Computed properties of Na2InAsI6 (R3)

Na2InAsI6 was modelled from Na2InBiI6 (R3) by replacing Bi by As.

Our DFT code relaxed the cell in HSE06, with our DFT code's soft PAW datasets, plane waves to 420 eV, Gaussian smearing of 0.02 eV, and energies, forces and stresses corrected to twice the k-points along each axis by r2SCAN's change. A copy was also relaxed with r2SCAN (our DFT code), the machine-learned potential PET-OMAD-S and r2SCAN+D3(BJ) (our DFT code).

Computing times, on virtual CPUs of a shared AMD EPYC server
Method | k-points | One run
HSE06 (our DFT code) | 3×3×3 | 2 min on 2 CPUs
r2SCAN (our DFT code) | 4×4×4 | 91 s on 1 CPU
r2SCAN+D3(BJ) (our DFT code) | 4×4×4 | 87 s on 2 CPUs
TASK (VASP) | 4×4×4 | not given
DD-PBE0 (VASP) | 2×2×2 | not given
PET-OMAD-S | n/a | under 1 s on 1 CPU
One run is the wall time to compute the 10-atom cell from scratch, at fixed geometry with those k-points, plus any analysis of its bands, orbitals and charges, which differs between methods. One run of DD-PBE0 (VASP) leaves out the run for its permittivity. Semilocal runs correct the energies, forces and stresses of HSE06 (our DFT code) for a coarse k-mesh, and a single run's time leaves them out.

Spin-orbit coupling is left out of the properties listed below, though the crystal holds I. The formation energy's elemental references include the I2 molecule.

Trigonal, R3 (No. 146, hexagonal axes), with a = 7.955 Å, c = 21.783 Å
Na 3a (0, 0, 0.9990), 3a (0, 0, 0.4826)
In 3a (0, 0, 0.1812)
I 9b (0.3553, 0.0418, 0.0837), 9b (0.0455, 0.6642, 0.2627)
As 3a (0, 0, 0.6735)

As has 6 I at 2.84 to 2.93 Å.

Property | Method and value
Band gap (eV) | HSE06 gives 1.54, r2SCAN gives 1.00, r2SCAN+D3(BJ) gives 0.87
Formation energy (eV/atom) | HSE06 gives −0.788, r2SCAN gives −0.882, PET-OMAD-S gives −0.773, r2SCAN+D3(BJ) gives −0.952
Volume per atom (Å³) | HSE06 gives 39.80, r2SCAN gives 39.13, PET-OMAD-S gives 37.90, r2SCAN+D3(BJ) gives 37.85
Bulk modulus (GPa) | PET-OMAD-S gives 15
Harmonic-mean hole mass (m_e) | r2SCAN gives 0.21
Shear modulus (GPa) | PET-OMAD-S gives 5
Debye temperature from elasticity (K) | PET-OMAD-S gives 109

In HSE06 the gap is direct.

At 0 K, HSE06 finds no imaginary vibration at the zone centre.